Relaxed structures: GeZrO3

Hydrostatic pressure was applied to GeZrO3. The atoms and the lattice relaxed at each pressure.

GeZrO3 (I4/m), unstable to distortion according to a learned potential, relaxed in r2SCAN+rVV10 (VASP):
{"group": "I4/m", "cell": {"a": 12.605, "c": 3.864}, "sites": [["Ge", "8h", 0.1481, 0.8165, 0.5], ["O", "8h", 0.0312, 0.3969, 0.5], ["O", "8h", 0.0644, 0.7806, 0], ["O", "8h", 0.1795, 0.3026, 0], ["Zr", "8h", 0.0265, 0.3437, 0]]}

GeZrO3 (I4/m), at 0.5 GPa, relaxed in rev-vdW-DF2 (VASP):
{"group": "I4/m", "cell": {"a": 12.66, "c": 3.89}, "sites": [["Ge", "8h", 0.1488, 0.8158, 0.5], ["O", "8h", 0.031, 0.3968, 0.5], ["O", "8h", 0.0628, 0.7804, 0], ["O", "8h", 0.1781, 0.3011, 0], ["Zr", "8h", 0.0261, 0.3447, 0]]}

GeZrO3 (I4/m), at 1 GPa, relaxed in rev-vdW-DF2 (VASP):
{"group": "I4/m", "cell": {"a": 12.553, "c": 3.883}, "sites": [["Ge", "8h", 0.1493, 0.8188, 0.5], ["O", "8h", 0.0315, 0.3961, 0.5], ["O", "8h", 0.0627, 0.7842, 0], ["O", "8h", 0.1792, 0.3021, 0], ["Zr", "8h", 0.0251, 0.3433, 0]]}

GeZrO3 (I4/m), at 1.5 GPa, relaxed in rev-vdW-DF2 (VASP):
{"group": "I4/m", "cell": {"a": 12.455, "c": 3.874}, "sites": [["Ge", "8h", 0.1496, 0.8214, 0.5], ["O", "8h", 0.032, 0.3956, 0.5], ["O", "8h", 0.0626, 0.7878, 0], ["O", "8h", 0.1801, 0.3032, 0], ["Zr", "8h", 0.0241, 0.342, 0]]}

GeZrO3 (I4/m), at 1.5 GPa, relaxed in r2SCAN+rVV10 (VASP):
{"group": "I4/m", "cell": {"a": 12.31, "c": 3.834}, "sites": [["Ge", "8h", 0.1494, 0.8247, 0.5], ["O", "8h", 0.033, 0.3953, 0.5], ["O", "8h", 0.0645, 0.7922, 0], ["O", "8h", 0.1822, 0.3067, 0], ["Zr", "8h", 0.0232, 0.3395, 0]]}
